Relaxed structures: LiC2O2

In LiC2O2, every O atom was replaced by S or Se. Each began in the structure of LiC2O2, and the atoms and the lattice relaxed within its symmetry.

LiC2O2 (C2/m), relaxed in PBEsol (VASP):
{"group": "C2/m", "cell": {"a": 7.142, "b": 9.573, "c": 3.291, "beta": 101.04}, "sites": [["C", "4h", 0, 0.3916, 0.5], ["C", "4i", 0.1395, 0.5, 0.6669], ["Li", "4g", 0, 0.146, 0], ["O", "4h", 0, 0.2597, 0.5], ["O", "4i", 0.1919, 0, 0.1332]]}

LiC2O2 (C2/m), relaxed in LDA (GPAW):
{"group": "C2/m", "cell": {"a": 6.87, "b": 9.521, "c": 3.202, "beta": 97.18}, "sites": [["C", "4h", 0, 0.3917, 0.5], ["C", "4i", 0.1397, 0.5, 0.6641], ["Li", "4g", 0, 0.1455, 0], ["O", "4h", 0, 0.2602, 0.5], ["O", "4i", 0.1919, 0, 0.1393]]}

LiC2O2 (C2/m), relaxed in r2SCAN (VASP):
{"group": "C2/m", "cell": {"a": 7.089, "b": 9.531, "c": 3.285, "beta": 100.42}, "sites": [["C", "4h", 0, 0.3914, 0.5], ["C", "4i", 0.1394, 0.5, 0.6659], ["Li", "4g", 0, 0.146, 0], ["O", "4h", 0, 0.2592, 0.5], ["O", "4i", 0.1924, 0, 0.1336]]}

LiC2O2 (C2/m), relaxed in OFR2 (VASP):
{"group": "C2/m", "cell": {"a": 7.048, "b": 9.568, "c": 3.254, "beta": 99.4}, "sites": [["C", "4h", 0, 0.3911, 0.5], ["C", "4i", 0.14, 0.5, 0.6668], ["Li", "4g", 0, 0.1456, 0], ["O", "4h", 0, 0.2584, 0.5], ["O", "4i", 0.1908, 0, 0.132]]}

LiC2O2 (C2/m), relaxed in r2SCAN0 (VASP):
{"group": "C2/m", "cell": {"a": 7.114, "b": 9.488, "c": 3.274, "beta": 101.3}, "sites": [["C", "4h", 0, 0.3916, 0.5], ["C", "4i", 0.1392, 0.5, 0.6652], ["Li", "4g", 0, 0.1447, 0], ["O", "4h", 0, 0.2598, 0.5], ["O", "4i", 0.193, 0, 0.1342]]}

LiC2O2 (C2/m), relaxed in BLYP+D3 (SIESTA):
{"group": "C2/m", "cell": {"a": 6.899, "b": 9.803, "c": 3.289, "beta": 94.8}, "sites": [["C", "4h", 0, 0.3915, 0.5], ["C", "4i", 0.1429, 0.5, 0.651], ["Li", "4g", 0, 0.146, 0], ["O", "4h", 0, 0.2606, 0.5], ["O", "4i", 0.186, 0, 0.1673]]}

LiC2S2 (C2/m), relaxed in LDA (GPAW):
{"group": "C2/m", "cell": {"a": 6.873, "b": 10.386, "c": 4.729, "beta": 96.71}, "sites": [["C", "4h", 0, 0.4014, 0.5], ["C", "4i", 0.0994, 0.5, 0.6785], ["Li", "4g", 0, 0.183, 0], ["S", "4h", 0, 0.2427, 0.5], ["S", "4i", 0.2358, 0, 0.0373]]}

LiC2S2 (C2/m), relaxed in r2SCAN (VASP):
{"group": "C2/m", "cell": {"a": 7.325, "b": 10.847, "c": 4.718, "beta": 99.37}, "sites": [["C", "4h", 0, 0.4051, 0.5], ["C", "4i", 0.1023, 0.5, 0.6775], ["Li", "4g", 0, 0.1776, 0], ["S", "4h", 0, 0.2527, 0.5], ["S", "4i", 0.2302, 0, 0.0413]]}

LiC2S2 (C2/m), relaxed in HSE06 (VASP):
{"group": "C2/m", "cell": {"a": 7.466, "b": 10.988, "c": 4.716, "beta": 101.48}, "sites": [["C", "4h", 0, 0.4067, 0.5], ["C", "4i", 0.1046, 0.5, 0.6777], ["Li", "4g", 0, 0.1779, 0], ["S", "4h", 0, 0.2567, 0.5], ["S", "4i", 0.2239, 0, 0.0416]]}

LiC2S2 (C2/m), relaxed in BLYP+D3 (SIESTA):
{"group": "C2/m", "cell": {"a": 7.261, "b": 10.307, "c": 4.946, "beta": 98.11}, "sites": [["C", "4h", 0, 0.3971, 0.5], ["C", "4i", 0.0997, 0.5, 0.6784], ["Li", "4g", 0, 0.1851, 0], ["S", "4h", 0, 0.2327, 0.5], ["S", "4i", 0.2431, 0, 0.0327]]}

LiC2Se2 (C2/m), relaxed in LDA (GPAW):
{"group": "C2/m", "cell": {"a": 6.968, "b": 10.822, "c": 5.017, "beta": 96.69}, "sites": [["C", "4h", 0, 0.406, 0.5], ["C", "4i", 0.0912, 0.5, 0.6748], ["Li", "4g", 0, 0.19, 0], ["Se", "4h", 0, 0.2403, 0.5], ["Se", "4i", 0.2356, 0, 0.0287]]}

LiC2Se2 (C2/m), relaxed in r2SCAN (VASP):
{"group": "C2/m", "cell": {"a": 7.563, "b": 11.272, "c": 5.028, "beta": 99.58}, "sites": [["C", "4h", 0, 0.4089, 0.5], ["C", "4i", 0.0957, 0.5, 0.6703], ["Li", "4g", 0, 0.1847, 0], ["Se", "4h", 0, 0.249, 0.5], ["Se", "4i", 0.2306, 0, 0.0356]]}

LiC2Se2 (C2/m), relaxed in HSE06 (VASP):
{"group": "C2/m", "cell": {"a": 7.693, "b": 11.435, "c": 5.029, "beta": 101.74}, "sites": [["C", "4h", 0, 0.4106, 0.5], ["C", "4i", 0.0977, 0.5, 0.6715], ["Li", "4g", 0, 0.1833, 0], ["Se", "4h", 0, 0.2534, 0.5], ["Se", "4i", 0.2251, 0, 0.0333]]}

LiC2Se2 (C2/m), relaxed in r2SCAN0 (VASP):
{"group": "C2/m", "cell": {"a": 7.599, "b": 11.209, "c": 5.027, "beta": 100.14}, "sites": [["C", "4h", 0, 0.409, 0.5], ["C", "4i", 0.0959, 0.5, 0.6696], ["Li", "4g", 0, 0.1845, 0], ["Se", "4h", 0, 0.2494, 0.5], ["Se", "4i", 0.2317, 0, 0.0368]]}
